Relaxed structures: NaBaAgSnSe4

In NaBaAgSnSe4, every Sn atom was replaced by V, Ge, Hf or Pb. Each began in the structure of NaBaAgSnSe4, and the atoms and the lattice relaxed within its symmetry.

NaBaAgSnSe4 (I-4), relaxed in r2SCAN+rVV10:
{"group": "I-4", "cell": {"a": 7.426, "c": 8.278}, "sites": [["Ag", "2b", 0, 0, 0.5], ["Ba", "2d", 0, 0.5, 0.75], ["Na", "2a", 0, 0, 0], ["Se", "8g", 0.1918, 0.7081, 0.4208], ["Sn", "2c", 0, 0.5, 0.25]]}

NaBaAgSnSe4 (I-4), relaxed in HISS:
{"group": "I-4", "cell": {"a": 7.449, "c": 8.392}, "sites": [["Ag", "2b", 0, 0, 0.5], ["Ba", "2d", 0, 0.5, 0.75], ["Na", "2a", 0, 0, 0], ["Se", "8g", 0.1886, 0.7042, 0.4192], ["Sn", "2c", 0, 0.5, 0.25]]}

NaBaAgVSe4 (I-4), spin-polarized, relaxed in PBEsol:
{"group": "I-4", "cell": {"a": 7.248, "c": 8.035}, "sites": [["Ag", "2b", 0, 0, 0.5], ["Ba", "2d", 0, 0.5, 0.75], ["Na", "2a", 0, 0, 0], ["Se", "8g", 0.1778, 0.7015, 0.4095], ["V", "2c", 0, 0.5, 0.25]]}

NaBaAgVSe4 (I-4), spin-polarized, relaxed in r2SCAN+rVV10:
{"group": "I-4", "cell": {"a": 7.272, "c": 8.133}, "sites": [["Ag", "2b", 0, 0, 0.5], ["Ba", "2d", 0, 0.5, 0.75], ["Na", "2a", 0, 0, 0], ["Se", "8g", 0.1814, 0.7006, 0.4084], ["V", "2c", 0, 0.5, 0.25]]}

NaBaAgVSe4 (I-4), spin-polarized, relaxed in HSE06:
{"group": "I-4", "cell": {"a": 7.326, "c": 8.319}, "sites": [["Ag", "2b", 0, 0, 0.5], ["Ba", "2d", 0, 0.5, 0.75], ["Na", "2a", 0, 0, 0], ["Se", "8g", 0.1766, 0.6939, 0.4105], ["V", "2c", 0, 0.5, 0.25]]}

NaBaAgVSe4 (I-4), spin-polarized, relaxed in HISS:
{"group": "I-4", "cell": {"a": 7.281, "c": 8.238}, "sites": [["Ag", "2b", 0, 0, 0.5], ["Ba", "2d", 0, 0.5, 0.75], ["Na", "2a", 0, 0, 0], ["Se", "8g", 0.183, 0.709, 0.4125], ["V", "2c", 0, 0.5, 0.25]]}

NaBaAgGeSe4 (I-4), relaxed in PBEsol:
{"group": "I-4", "cell": {"a": 7.279, "c": 8.093}, "sites": [["Ag", "2b", 0, 0, 0.5], ["Ba", "2d", 0, 0.5, 0.75], ["Ge", "2c", 0, 0.5, 0.25], ["Na", "2a", 0, 0, 0], ["Se", "8g", 0.1796, 0.7032, 0.4125]]}

NaBaAgGeSe4 (I-4), relaxed in r2SCAN+rVV10:
{"group": "I-4", "cell": {"a": 7.297, "c": 8.158}, "sites": [["Ag", "2b", 0, 0, 0.5], ["Ba", "2d", 0, 0.5, 0.75], ["Ge", "2c", 0, 0.5, 0.25], ["Na", "2a", 0, 0, 0], ["Se", "8g", 0.1816, 0.6993, 0.4101]]}

NaBaAgGeSe4 (I-4), relaxed in HSE06:
{"group": "I-4", "cell": {"a": 7.346, "c": 8.29}, "sites": [["Ag", "2b", 0, 0, 0.5], ["Ba", "2d", 0, 0.5, 0.75], ["Ge", "2c", 0, 0.5, 0.25], ["Na", "2a", 0, 0, 0], ["Se", "8g", 0.1788, 0.6966, 0.4102]]}

NaBaAgGeSe4 (I-4), relaxed in HISS:
{"group": "I-4", "cell": {"a": 7.321, "c": 8.265}, "sites": [["Ag", "2b", 0, 0, 0.5], ["Ba", "2d", 0, 0.5, 0.75], ["Ge", "2c", 0, 0.5, 0.25], ["Na", "2a", 0, 0, 0], ["Se", "8g", 0.1786, 0.6956, 0.4091]]}

NaBaAgHfSe4 (I-4), relaxed in PBEsol:
{"group": "I-4", "cell": {"a": 7.343, "c": 8.328}, "sites": [["Ag", "2b", 0, 0, 0.5], ["Ba", "2d", 0, 0.5, 0.75], ["Hf", "2c", 0, 0.5, 0.25], ["Na", "2a", 0, 0, 0], ["Se", "8g", 0.1906, 0.7079, 0.4198]]}

NaBaAgHfSe4 (I-4), relaxed in r2SCAN+rVV10:
{"group": "I-4", "cell": {"a": 7.377, "c": 8.406}, "sites": [["Ag", "2b", 0, 0, 0.5], ["Ba", "2d", 0, 0.5, 0.75], ["Hf", "2c", 0, 0.5, 0.25], ["Na", "2a", 0, 0, 0], ["Se", "8g", 0.1925, 0.7056, 0.4176]]}

NaBaAgHfSe4 (I-4), relaxed in HSE06:
{"group": "I-4", "cell": {"a": 7.439, "c": 8.524}, "sites": [["Ag", "2b", 0, 0, 0.5], ["Ba", "2d", 0, 0.5, 0.75], ["Hf", "2c", 0, 0.5, 0.25], ["Na", "2a", 0, 0, 0], ["Se", "8g", 0.1902, 0.7036, 0.4175]]}

NaBaAgHfSe4 (I-4), relaxed in HISS:
{"group": "I-4", "cell": {"a": 7.424, "c": 8.514}, "sites": [["Ag", "2b", 0, 0, 0.5], ["Ba", "2d", 0, 0.5, 0.75], ["Hf", "2c", 0, 0.5, 0.25], ["Na", "2a", 0, 0, 0], ["Se", "8g", 0.1904, 0.7034, 0.4168]]}

NaBaAgPbSe4 (I-4), relaxed in PBEsol:
{"group": "I-4", "cell": {"a": 7.461, "c": 8.252}, "sites": [["Ag", "2b", 0, 0, 0.5], ["Ba", "2d", 0, 0.5, 0.75], ["Na", "2a", 0, 0, 0], ["Pb", "2c", 0, 0.5, 0.25], ["Se", "8g", 0.1947, 0.7213, 0.433]]}

NaBaAgPbSe4 (I-4), relaxed in r2SCAN+rVV10:
{"group": "I-4", "cell": {"a": 7.486, "c": 8.317}, "sites": [["Ag", "2b", 0, 0, 0.5], ["Ba", "2d", 0, 0.5, 0.75], ["Na", "2a", 0, 0, 0], ["Pb", "2c", 0, 0.5, 0.25], ["Se", "8g", 0.1964, 0.7163, 0.4287]]}

NaBaAgPbSe4 (I-4), relaxed in HSE06:
{"group": "I-4", "cell": {"a": 7.528, "c": 8.473}, "sites": [["Ag", "2b", 0, 0, 0.5], ["Ba", "2d", 0, 0.5, 0.75], ["Na", "2a", 0, 0, 0], ["Pb", "2c", 0, 0.5, 0.25], ["Se", "8g", 0.193, 0.7114, 0.4264]]}

NaBaAgPbSe4 (I-4), relaxed in HISS:
{"group": "I-4", "cell": {"a": 7.506, "c": 8.431}, "sites": [["Ag", "2b", 0, 0, 0.5], ["Ba", "2d", 0, 0.5, 0.75], ["Na", "2a", 0, 0, 0], ["Pb", "2c", 0, 0.5, 0.25], ["Se", "8g", 0.1926, 0.7097, 0.4249]]}

NaBaAgGeSe4 (I-4), held on the lattice of NaBaAgSnSe4, relaxed in r2SCAN:
{"group": "I-4", "cell": {"a": 7.462, "c": 8.398}, "sites": [["Ag", "2b", 0, 0, 0.5], ["Ba", "2d", 0, 0.5, 0.75], ["Ge", "2c", 0, 0.5, 0.25], ["Na", "2a", 0, 0, 0], ["Se", "8g", 0.1749, 0.6969, 0.41]]}

NaBaAgGeSe4 (I-4), held on the lattice of NaBaAgSnSe4, relaxed in PBEsol:
{"group": "I-4", "cell": {"a": 7.404, "c": 8.212}, "sites": [["Ag", "2b", 0, 0, 0.5], ["Ba", "2d", 0, 0.5, 0.75], ["Ge", "2c", 0, 0.5, 0.25], ["Na", "2a", 0, 0, 0], ["Se", "8g", 0.1743, 0.7021, 0.413]]}

NaBaAgGeSe4 (I-4), held on the lattice of NaBaAgSnSe4, relaxed in r2SCAN+rVV10:
{"group": "I-4", "cell": {"a": 7.426, "c": 8.278}, "sites": [["Ag", "2b", 0, 0, 0.5], ["Ba", "2d", 0, 0.5, 0.75], ["Ge", "2c", 0, 0.5, 0.25], ["Na", "2a", 0, 0, 0], ["Se", "8g", 0.1768, 0.6979, 0.4104]]}

NaBaAgGeSe4 (I-4), held on the lattice of NaBaAgSnSe4, relaxed in HSE06:
{"group": "I-4", "cell": {"a": 7.475, "c": 8.418}, "sites": [["Ag", "2b", 0, 0, 0.5], ["Ba", "2d", 0, 0.5, 0.75], ["Ge", "2c", 0, 0.5, 0.25], ["Na", "2a", 0, 0, 0], ["Se", "8g", 0.1741, 0.6949, 0.4105]]}

NaBaAgGeSe4 (I-4), held on the lattice of NaBaAgSnSe4, relaxed in HISS:
{"group": "I-4", "cell": {"a": 7.45, "c": 8.39}, "sites": [["Ag", "2b", 0, 0, 0.5], ["Ba", "2d", 0, 0.5, 0.75], ["Ge", "2c", 0, 0.5, 0.25], ["Na", "2a", 0, 0, 0], ["Se", "8g", 0.1738, 0.6939, 0.4094]]}
